Relaxed structures: Sb2SeTe2

One point defect at a time was put into a sheet of Sb2SeTe2: Te-on-Se antisite; Sb vacancy (next to 3 Se and 3 Te); Sb vacancy (next to 6 Te). The perfect cell has 35 atoms. Its lattice was held, and the atoms relaxed.

A neutral Te-on-Se antisite in a sheet of Sb2SeTe2, 35-atom cell, relaxed in PBEsol (VASP):
35
Lattice="-10.3934 3.6004 0 2.0787 -10.8011 0 0 0 20.2452" pbc="T T F"
Te -2.072 -8.403 6.498
Te -8.317 -4.808 6.495
Te -4.163 -4.795 6.495
Te 0 -4.8 6.501
Te -6.238 -1.194 6.498
Te -2.083 -1.205 6.498
Te -8.307 2.403 6.495
Sb 0.009 -9.604 8.248
Sb -6.236 -6.001 8.246
Sb -2.081 -6.005 8.245
Sb -8.31 -2.4 8.245
Sb -4.165 -2.406 8.248
Sb -0.002 -2.396 8.245
Sb -6.238 1.21 8.248
Te -0.018 -7.2 10.247
Te -2.069 -3.585 10.247
Te -8.306 -0.016 10.247
Te -8.301 -7.197 10.268
Te -4.168 -7.191 10.268
Te -6.239 -3.614 10.268
Te -4.157 0 10.273
Sb -2.089 -8.397 12.263
Sb -8.359 -4.779 12.292
Sb -4.117 -4.773 12.292
Sb 0 -4.8 12.269
Sb -6.234 -1.211 12.263
Sb -2.07 -1.193 12.263
Sb -8.311 2.351 12.292
Se -0.021 -9.594 13.72
Se -2.064 -5.985 13.724
Se -8.336 -2.395 13.724
Se -4.141 -2.386 13.72
Se 0.006 -2.421 13.724
Se -6.232 1.178 13.72
Te -6.236 -6.001 13.993

A neutral Sb vacancy (next to 3 Se and 3 Te) in a sheet of Sb2SeTe2, 35-atom cell, relaxed in PBEsol (VASP):
34
Lattice="-10.3934 3.6004 0 2.0787 -10.8011 0 0 0 20.2452" pbc="T T F"
Te -2.068 -8.37 6.492
Te -8.315 -4.801 6.484
Te -4.121 -4.813 6.548
Te -0.007 -4.763 6.548
Te -6.215 -1.225 6.492
Te -2.108 -1.225 6.548
Te -8.347 2.394 6.492
Sb -0.011 -9.604 8.238
Sb -6.228 -6.009 8.238
Sb -8.312 -2.389 8.238
Sb -6.236 1.2 8.197
Sb -1.97 -6.015 8.351
Sb -4.225 -2.487 8.351
Sb -0.042 -2.298 8.351
Te 2.057 -10.713 10.23
Te -4.155 -7.218 10.184
Te 0.087 -7.226 10.23
Te -6.302 -3.663 10.23
Te -2.079 -3.6 10.188
Te -8.301 0.011 10.184
Te -4.174 0.007 10.184
Sb -2.007 -8.491 12.305
Sb -4.174 -4.889 12.327
Sb 0.084 -4.771 12.327
Sb -6.35 -1.217 12.305
Sb -2.147 -1.142 12.327
Sb -8.272 2.507 12.305
Se -1.979 -6.025 13.703
Se -4.228 -2.474 13.703
Se -0.029 -2.302 13.703
Se -6.236 1.2 13.672
Se -0.219 -9.756 13.771
Se -5.992 -6.112 13.771
Se -8.34 -2.133 13.771

A neutral Sb vacancy (next to 6 Te) in a sheet of Sb2SeTe2, 35-atom cell, spin-polarized, relaxed in PBEsol (VASP):
34
Lattice="-10.3934 3.6004 0 2.0787 -10.8011 0 0 0 20.2452" pbc="T T F"
Te -2.068 -8.396 6.525
Te 0 -4.8 6.508
Te -6.246 -1.193 6.525
Te -2.08 -1.212 6.525
Te -7.974 -4.989 6.788
Te -4.491 -5.001 6.788
Te -8.321 2.789 6.788
Sb 0.104 -9.625 8.234
Sb -2.117 -5.992 8.224
Sb -4.23 -2.478 8.234
Sb -8.303 -2.437 8.224
Sb 0.026 -2.371 8.224
Sb -6.267 1.302 8.234
Te -8.258 -7.18 10.237
Te -4.203 -7.162 10.237
Te 0.03 -7.221 10.22
Te -6.246 -3.659 10.237
Te -2.111 -3.616 10.22
Te -8.312 0.036 10.22
Te -4.157 0 10.267
Sb -2.23 -8.319 12.136
Sb -6.232 -1.372 12.136
Sb -1.932 -1.11 12.136
Sb 0 -4.8 12.244
Sb -8.355 -4.841 12.326
Sb -4.173 -4.745 12.326
Sb -8.259 2.386 12.326
Se 0.083 -9.679 13.693
Se -2.087 -5.917 13.701
Se -8.383 -2.449 13.701
Se -4.267 -2.433 13.693
Se 0.077 -2.435 13.701
Se -6.21 1.311 13.693
Se -6.236 -6.001 13.766
